Crystal record: Ti3Ru3C2N4 (P3m1)

This crystal was derived from Ti3V3C2N4 (P3m1; itself made from TiN by substitution) by replacing V by Ru.

Method
Structure relaxed by r2SCAN in our DFT code. Relaxed separately: the hybrid HSE06 (our DFT code), PBEsol (our DFT code) and the machine-learned potential MACE-MPA-0.

Computing times, on virtual CPUs of a shared AMD EPYC server
Method | k-points | One run
r2SCAN (our DFT code) | 12×12×2 | 46 s on 1 CPU
r2SCAN (VASP) | 12×12×2 | not given
PBEsol (our DFT code) | 12×12×2 | 32 s on 1 CPU
r2SCAN+SOC (our DFT code) | 12×12×2 | 2.2 min on 1 CPU
HSE06 (our DFT code) | 11×11×2 | 60 s on 4 CPUs
MACE-MPA-0 | n/a | under 1 s on 1 CPU
One run is the wall time to compute the 12-atom cell from scratch, at fixed geometry with those k-points, plus any analysis of its bands, orbitals and charges, which differs between methods.

A machine-learned potential finds that this structure, once disturbed, distorts and gains at least 76 meV per atom. The formation energy's elemental references include diamond-cubic C.

Properties
Method | Formation energy (eV/atom) | Volume per atom (Å³) | Highest TO phonon at Γ (cm⁻¹)
r2SCAN | −0.618 | 10.06 | n/a
HSE06 | −0.555 | 9.87 | n/a
PBEsol | −0.566 | 9.82 | 709
MACE-MPA-0 | −0.515 | 10.23 | 537

It has no band gap in r2SCAN. It has none in HSE06 either.

Stability
At 0 K, PBEsol finds it unstable, with imaginary vibration at the zone centre (down to 57i cm⁻¹).

Structure
The crystal is trigonal (P3m1). Its primitive cell in POSCAR format:
Ti3Ru3C2N4
1.0
3.0859 0 0
-1.5429 2.6725 0
0 0 14.6336
C N Ti Ru
2 4 3 3
Direct
0.3333 0.6667 0.4127
0 0 0.7568
0.6667 0.3333 0.0793
0 0 0.2263
0.6667 0.3333 0.5841
0.3333 0.6667 0.9318
0 0 0.9978
0 0 0.4993
0.3333 0.6667 0.6716
0.3333 0.6667 0.1714
0.6667 0.3333 0.3534
0.6667 0.3333 0.8156